Relaxed structures: TaN

In TaN, one N atom in 18 was replaced by B, P or As. All runs used one cell of 36 atoms, in which the atoms and the lattice relaxed.

B substituting for N in TaN (P-6m2), 1 in 18, relaxed in r2SCAN:
{"group": "R3m", "cell": {"a": 8.847, "c": 17.312}, "sites": [["B", "3a", 0, 0, 0.9723], ["N", "3a", 0, 0, 0.1402], ["N", "3a", 0, 0, 0.3056], ["N", "3a", 0, 0, 0.4723], ["N", "3a", 0, 0, 0.6388], ["N", "3a", 0, 0, 0.8042], ["N", "18c", 0.0004, 0.335, 0.1389], ["N", "18c", 0.0005, 0.336, 0.9722], ["Ta", "9b", 0.1096, 0.5548, 0.7221], ["Ta", "9b", 0.1102, 0.5551, 0.5557], ["Ta", "9b", 0.1108, 0.5554, 0.8889], ["Ta", "9b", 0.1109, 0.5554, 0.2223], ["Ta", "9b", 0.1109, 0.5555, 0.0555], ["Ta", "9b", 0.111, 0.222, 0.7221]]}

B substituting for N in TaN (P-6m2), 1 in 18, relaxed in PBEsol:
{"group": "R3m", "cell": {"a": 8.807, "c": 17.23}, "sites": [["B", "3a", 0, 0, 0.9723], ["N", "3a", 0, 0, 0.1399], ["N", "3a", 0, 0, 0.3055], ["N", "3a", 0, 0, 0.4724], ["N", "3a", 0, 0, 0.6389], ["N", "3a", 0, 0, 0.8044], ["N", "18c", 0.0004, 0.3356, 0.9722], ["N", "18c", 0.0004, 0.335, 0.1389], ["Ta", "9b", 0.1094, 0.5547, 0.7223], ["Ta", "9b", 0.11, 0.555, 0.5555], ["Ta", "9b", 0.1108, 0.5554, 0.8889], ["Ta", "9b", 0.1109, 0.5554, 0.2223], ["Ta", "9b", 0.111, 0.5555, 0.0555], ["Ta", "9b", 0.111, 0.2221, 0.7221]]}

P substituting for N in TaN (P-6m2), 1 in 18, relaxed in r2SCAN:
{"group": "R3m", "cell": {"a": 8.89, "c": 17.45}, "sites": [["N", "3a", 0, 0, 0.1412], ["N", "3a", 0, 0, 0.306], ["N", "3a", 0, 0, 0.4732], ["N", "3a", 0, 0, 0.6385], ["N", "3a", 0, 0, 0.8023], ["N", "18c", 0.0011, 0.3356, 0.1389], ["N", "18c", 0.0018, 0.3371, 0.9723], ["P", "3a", 0, 0, 0.9721], ["Ta", "9b", 0.1, 0.55, 0.7251], ["Ta", "9b", 0.1005, 0.5502, 0.5524], ["Ta", "9b", 0.1108, 0.2215, 0.7213], ["Ta", "9b", 0.1108, 0.2217, 0.223], ["Ta", "9b", 0.1109, 0.2218, 0.389], ["Ta", "9b", 0.1111, 0.2221, 0.5558]]}

P substituting for N in TaN (P-6m2), 1 in 18, relaxed in PBEsol:
{"group": "R3m", "cell": {"a": 8.851, "c": 17.369}, "sites": [["N", "3a", 0, 0, 0.1408], ["N", "3a", 0, 0, 0.3059], ["N", "3a", 0, 0, 0.4732], ["N", "3a", 0, 0, 0.6386], ["N", "3a", 0, 0, 0.8027], ["N", "18c", 0.0012, 0.3358, 0.1389], ["N", "18c", 0.0016, 0.3315, 0.3056], ["P", "3a", 0, 0, 0.9722], ["Ta", "9b", 0.0999, 0.5499, 0.7252], ["Ta", "9b", 0.1003, 0.5502, 0.5523], ["Ta", "9b", 0.1109, 0.2217, 0.2229], ["Ta", "9b", 0.1109, 0.2217, 0.7213], ["Ta", "9b", 0.1109, 0.2218, 0.389], ["Ta", "9b", 0.1111, 0.5555, 0.2225]]}

As substituting for N in TaN (P-6m2), 1 in 18, relaxed in r2SCAN:
{"group": "R3m", "cell": {"a": 8.912, "c": 17.508}, "sites": [["As", "3a", 0, 0, 0.9721], ["N", "3a", 0, 0, 0.1417], ["N", "3a", 0, 0, 0.3061], ["N", "3a", 0, 0, 0.4735], ["N", "3a", 0, 0, 0.6384], ["N", "3a", 0, 0, 0.8016], ["N", "18c", 0.0012, 0.3317, 0.4722], ["N", "18c", 0.0021, 0.3311, 0.3056], ["Ta", "9b", 0.0966, 0.5483, 0.7263], ["Ta", "9b", 0.0971, 0.5485, 0.5511], ["Ta", "9b", 0.1107, 0.2214, 0.721], ["Ta", "9b", 0.1108, 0.2216, 0.2233], ["Ta", "9b", 0.1109, 0.2218, 0.389], ["Ta", "9b", 0.111, 0.2221, 0.5559]]}

As substituting for N in TaN (P-6m2), 1 in 18, relaxed in PBEsol:
{"group": "R3m", "cell": {"a": 8.872, "c": 17.426}, "sites": [["As", "3a", 0, 0, 0.9721], ["N", "3a", 0, 0, 0.1412], ["N", "3a", 0, 0, 0.3061], ["N", "3a", 0, 0, 0.4735], ["N", "3a", 0, 0, 0.6385], ["N", "3a", 0, 0, 0.802], ["N", "18c", 0.0014, 0.3316, 0.4722], ["N", "18c", 0.0017, 0.3312, 0.3056], ["Ta", "9b", 0.0964, 0.5482, 0.7264], ["Ta", "9b", 0.097, 0.5485, 0.551], ["Ta", "9b", 0.1108, 0.2216, 0.721], ["Ta", "9b", 0.1108, 0.2216, 0.2232], ["Ta", "9b", 0.1108, 0.2217, 0.389], ["Ta", "9b", 0.1111, 0.5556, 0.2226]]}
